Relaxed structures: Li3GdAs2

In Li3GdAs2, every Gd atom was replaced by Sc, Y or La. Each began in the structure of Li3GdAs2, and the atoms and the lattice relaxed within its symmetry.

Li3GdAs2 (P-3m1), spin-polarized, relaxed in PBEsol (our DFT code):
{"group": "P-3m1", "cell": {"a": 4.21, "c": 6.73}, "sites": [["As", "2d", "1/3", "2/3", 0.7513], ["Gd", "1b", 0, 0, 0.5], ["Li", "1a", 0, 0, 0], ["Li", "2d", "1/3", "2/3", 0.1477]]}

Li3GdAs2 (P-3m1), spin-polarized, relaxed in r2SCAN (our DFT code):
{"group": "P-3m1", "cell": {"a": 4.244, "c": 6.83}, "sites": [["As", "2d", "1/3", "2/3", 0.7528], ["Gd", "1b", 0, 0, 0.5], ["Li", "1a", 0, 0, 0], ["Li", "2d", "1/3", "2/3", 0.1454]]}

Li3GdAs2 (P-3m1), spin-polarized, relaxed in PBE0 (VASP):
{"group": "P-3m1", "cell": {"a": 4.231, "c": 6.817}, "sites": [["As", "2d", "1/3", "2/3", 0.7534], ["Gd", "1b", 0, 0, 0.5], ["Li", "1a", 0, 0, 0], ["Li", "2d", "1/3", "2/3", 0.1444]]}

Li3GdAs2 (P-3m1), spin-polarized, relaxed in HSE06 (our DFT code):
{"group": "P-3m1", "cell": {"a": 4.238, "c": 6.822}, "sites": [["As", "2d", "1/3", "2/3", 0.7536], ["Gd", "1b", 0, 0, 0.5], ["Li", "1a", 0, 0, 0], ["Li", "2d", "1/3", "2/3", 0.145]]}

Li3ScAs2 (P-3m1), relaxed in PBEsol (our DFT code):
{"group": "P-3m1", "cell": {"a": 4.103, "c": 6.395}, "sites": [["As", "2d", "1/3", "2/3", 0.738], ["Li", "1a", 0, 0, 0], ["Li", "2d", "1/3", "2/3", 0.1589], ["Sc", "1b", 0, 0, 0.5]]}

Li3YAs2 (P-3m1), relaxed in PBEsol (our DFT code):
{"group": "P-3m1", "cell": {"a": 4.19, "c": 6.694}, "sites": [["As", "2d", "1/3", "2/3", 0.7504], ["Li", "1a", 0, 0, 0], ["Li", "2d", "1/3", "2/3", 0.1489], ["Y", "1b", 0, 0, 0.5]]}

Li3YAs2 (P-3m1), relaxed in PBE0 (VASP):
{"group": "P-3m1", "cell": {"a": 4.207, "c": 6.762}, "sites": [["As", "2d", "1/3", "2/3", 0.7513], ["Li", "1a", 0, 0, 0], ["Li", "2d", "1/3", "2/3", 0.1461], ["Y", "1b", 0, 0, 0.5]]}

Li3LaAs2 (P-3m1), relaxed in PBEsol (our DFT code):
{"group": "P-3m1", "cell": {"a": 4.308, "c": 6.961}, "sites": [["As", "2d", "1/3", "2/3", 0.7593], ["La", "1b", 0, 0, 0.5], ["Li", "1a", 0, 0, 0], ["Li", "2d", "1/3", "2/3", 0.1411]]}

Li3ScAs2 (P-3m1), held on the lattice of Li3GdAs2, relaxed in PBEsol (our DFT code):
{"group": "P-3m1", "cell": {"a": 4.211, "c": 6.729}, "sites": [["As", "2d", "1/3", "2/3", 0.7332], ["Li", "1a", 0, 0, 0], ["Li", "2d", "1/3", "2/3", 0.1655], ["Sc", "1b", 0, 0, 0.5]]}

Li3ScAs2 (P-3m1), held on the lattice of Li3GdAs2, relaxed in r2SCAN (our DFT code):
{"group": "P-3m1", "cell": {"a": 4.244, "c": 6.829}, "sites": [["As", "2d", "1/3", "2/3", 0.7345], ["Li", "1a", 0, 0, 0], ["Li", "2d", "1/3", "2/3", 0.165], ["Sc", "1b", 0, 0, 0.5]]}

Li3ScAs2 (P-3m1), held on the lattice of Li3GdAs2, relaxed in HSE06 (our DFT code):
{"group": "P-3m1", "cell": {"a": 4.238, "c": 6.823}, "sites": [["As", "2d", "1/3", "2/3", 0.7341], ["Li", "1a", 0, 0, 0], ["Li", "2d", "1/3", "2/3", 0.1636], ["Sc", "1b", 0, 0, 0.5]]}
